Relaxed structures: Mn2Cd2N

In Mn2Cd2N, every Mn atom was replaced by Co or Cu. Each began in the structure of Mn2Cd2N, and the atoms and the lattice relaxed within its symmetry.

Mn2Cd2N (Cmmm), spin-polarized, unstable to distortion according to a learned potential, relaxed in PBEsol (SIESTA):
{"group": "Cmmm", "cell": {"a": 5.385, "b": 5.535, "c": 4.829}, "sites": [["Cd", "2a", 0, 0, 0], ["Cd", "2b", 0, 0.5, 0], ["Mn", "4f", 0.25, 0.25, 0.5], ["N", "2c", 0, 0.5, 0.5]]}

Co2Cd2N (started in Cmmm), spin-polarized, not the ground state, unstable to distortion according to a learned potential, relaxed in PBEsol (SIESTA):
{"group": "P4/mmm", "cell": {"a": 3.781, "c": 4.588}, "sites": [["Cd", "1a", 0, 0, 0], ["Cd", "1c", 0.5, 0.5, 0], ["Co", "2e", 0, 0.5, 0.5], ["N", "1d", 0.5, 0.5, 0.5]]}

Cu2Cd2N (P4/mmm), unstable to distortion according to a learned potential, relaxed in PBEsol (SIESTA) (doubtful: it relaxed to a cell whose proportions differ from the given one's by over 8%):
{"group": "P4/mmm", "cell": {"a": 3.905, "c": 4.867}, "sites": [["Cd", "1a", 0, 0, 0], ["Cd", "1c", 0.5, 0.5, 0], ["Cu", "2e", 0, 0.5, 0.5], ["N", "1d", 0.5, 0.5, 0.5]]}
